Relaxed structures: Mo3S4Se2

Sheets with different numbers of layers were taken from layered Mo3S4Se2, stacked as in the bulk. Each sheet stands free in vacuum, and its atoms and in-plane lattice relaxed.

A sheet of Mo3S4Se2 (Cm), 1 layer, relaxed in PBE+D3(BJ):
9
Lattice="8.4482 0 0 -0.6046 3.1384 0 0 0 16.2901" pbc="T T F"
S 3.62 0.697 6.489
S 0.597 1.742 6.54
S 6.039 2.791 6.533
Mo 0.001 0 8.085
Mo 5.412 1.043 8.06
Mo 2.431 2.096 8.054
S 3.618 0.697 9.604
Se 0.633 1.749 9.794
Se 6.007 2.785 9.787

A sheet of Mo3S4Se2 (Cm), 2 layers, relaxed in PBE+D3(BJ):
18
Lattice="8.4474 0 0 -0.6045 3.1381 0 0 0 22.4058" pbc="T T F"
S 3.618 0.697 6.483
S 0.6 1.743 6.529
S 6.036 2.79 6.523
Mo 2.432 2.096 8.047
Mo 0 0 8.071
Mo 5.411 1.042 8.05
S 3.619 0.697 9.6
Se 0.63 1.749 9.776
Se 6.007 2.785 9.772
S 0 0 12.621
S 5.423 1.045 12.671
S 2.429 2.095 12.656
Mo 1.797 0.346 14.18
Mo 7.259 1.398 14.18
Mo 4.228 2.442 14.214
S 0.003 0.001 15.728
Se 5.464 1.053 15.923
Se 2.387 2.087 15.91
